Relaxed structures: TaMoN2

Biaxial strain was applied to TaMoN2 in the (10-10) plane. Positive strain is tensile. Indices refer to the conventional cell of the ordered crystal (P63/mmc). The atoms and the rest of the lattice relaxed, so that the only stress is the imposed one.

TaMoN2 (P63/mmc), -1.5% biaxial strain in the (10-10) plane, relaxed in r2SCAN (VASP):
{"group": "Cmcm", "cell": {"a": 2.855, "b": 5.068, "c": 11.309}, "sites": [["Mo", "4a", 0, 0, 0], ["N", "8f", 0, 0.331, 0.6268], ["Ta", "4c", 0, 0.001, 0.25]]}

TaMoN2 (P63/mmc), -1.5% biaxial strain in the (10-10) plane, relaxed in PBE (VASP):
{"group": "Cmcm", "cell": {"a": 2.866, "b": 5.087, "c": 11.332}, "sites": [["Mo", "4a", 0, 0, 0], ["N", "8f", 0, 0.331, 0.6264], ["Ta", "4c", 0, 0.0009, 0.25]]}

TaMoN2 (P63/mmc), -0.75% biaxial strain in the (10-10) plane, relaxed in r2SCAN (VASP):
{"group": "Cmcm", "cell": {"a": 2.877, "b": 5.044, "c": 11.395}, "sites": [["Mo", "4a", 0, 0, 0], ["N", "8f", 0, 0.3322, 0.627], ["Ta", "4c", 0, 0.0005, 0.25]]}

TaMoN2 (P63/mmc), -0.75% biaxial strain in the (10-10) plane, relaxed in PBE (VASP):
{"group": "Cmcm", "cell": {"a": 2.888, "b": 5.062, "c": 11.419}, "sites": [["Mo", "4a", 0, 0, 0], ["N", "8f", 0, 0.3322, 0.6266], ["Ta", "4c", 0, 0.0004, 0.25]]}

TaMoN2 (P63/mmc), +0.75% biaxial strain in the (10-10) plane, relaxed in r2SCAN (VASP):
{"group": "Cmcm", "cell": {"a": 2.921, "b": 5.001, "c": 11.567}, "sites": [["Mo", "4a", 0, 0, 0], ["N", "8f", 0, 0.3343, 0.6273], ["Ta", "4c", 0, 0.0004, 0.75]]}

TaMoN2 (P63/mmc), +0.75% biaxial strain in the (10-10) plane, relaxed in PBE (VASP):
{"group": "Cmcm", "cell": {"a": 2.931, "b": 5.018, "c": 11.591}, "sites": [["Mo", "4a", 0, 0, 0], ["N", "8f", 0, 0.3343, 0.6268], ["Ta", "4c", 0, 0.0004, 0.75]]}

TaMoN2 (P63/mmc), +1.5% biaxial strain in the (10-10) plane, relaxed in r2SCAN (VASP):
{"group": "Cmcm", "cell": {"a": 2.942, "b": 4.981, "c": 11.654}, "sites": [["Mo", "4a", 0, 0, 0], ["N", "8f", 0, 0.3351, 0.6274], ["Ta", "4c", 0, 0.0009, 0.75]]}

TaMoN2 (P63/mmc), +1.5% biaxial strain in the (10-10) plane, relaxed in PBE (VASP):
{"group": "Cmcm", "cell": {"a": 2.953, "b": 4.998, "c": 11.678}, "sites": [["Mo", "4a", 0, 0, 0], ["N", "8f", 0, 0.3351, 0.627], ["Ta", "4c", 0, 0.0008, 0.75]]}

TaMoN2 (P63/mmc), +1.5% biaxial strain in the (10-10) plane, other dimensions held, relaxed in r2SCAN (VASP):
{"group": "Cmcm", "cell": {"a": 2.942, "b": 5.021, "c": 11.654}, "sites": [["Mo", "4a", 0, 0, 0], ["N", "8f", 0, 0.3344, 0.6276], ["Ta", "4c", 0, 0.0006, 0.75]]}

TaMoN2 (P63/mmc), +1.5% biaxial strain in the (10-10) plane, other dimensions held, relaxed in PBE (VASP):
{"group": "Cmcm", "cell": {"a": 2.953, "b": 5.039, "c": 11.678}, "sites": [["Mo", "4a", 0, 0, 0], ["N", "8f", 0, 0.3344, 0.6271], ["Ta", "4c", 0, 0.0005, 0.75]]}
